Relaxed structures: In2NAs

Biaxial strain was applied to In2NAs in the (001) plane. Positive strain is tensile. Indices refer to the conventional cell of the ordered crystal (Pmn21). The atoms and the rest of the lattice relaxed, so that the only stress is the imposed one.

In2NAs (Pmn21), +1.2% biaxial strain in the (001) plane, relaxed in PBE (Quantum ESPRESSO):
{"group": "Pmn2_1", "cell": {"a": 3.915, "b": 7.14, "c": 6.295}, "sites": [["As", "2a", 0, 0.1081, 0.1246], ["In", "2a", 0, 0.1276, 0.5419], ["In", "2a", 0, 0.4587, 0.9642], ["N", "2a", 0, 0.4302, 0.6092]]}

In2NAs (Pmn21), +2.4% biaxial strain in the (001) plane, relaxed in PBE (Quantum ESPRESSO):
{"group": "Pmn2_1", "cell": {"a": 3.961, "b": 7.225, "c": 6.243}, "sites": [["As", "2a", 0, 0.1066, 0.1214], ["In", "2a", 0, 0.1284, 0.5434], ["In", "2a", 0, 0.4587, 0.9665], ["N", "2a", 0, 0.4296, 0.6087]]}

In2NAs (Pmn21), +3.6% biaxial strain in the (001) plane, relaxed in PBE (Quantum ESPRESSO):
{"group": "Pmn2_1", "cell": {"a": 4.007, "b": 7.31, "c": 6.191}, "sites": [["As", "2a", 0, 0.1052, 0.1184], ["In", "2a", 0, 0.1289, 0.545], ["In", "2a", 0, 0.4586, 0.9685], ["N", "2a", 0, 0.4289, 0.6081]]}

In2NAs (Pmn21), +3.6% biaxial strain in the (001) plane, other dimensions held, relaxed in PBE (Quantum ESPRESSO):
{"group": "Pmn2_1", "cell": {"a": 4.007, "b": 7.31, "c": 6.366}, "sites": [["As", "2a", 0, 0.1035, 0.1234], ["In", "2a", 0, 0.1298, 0.5401], ["In", "2a", 0, 0.4557, 0.9666], ["N", "2a", 0, 0.4291, 0.6099]]}
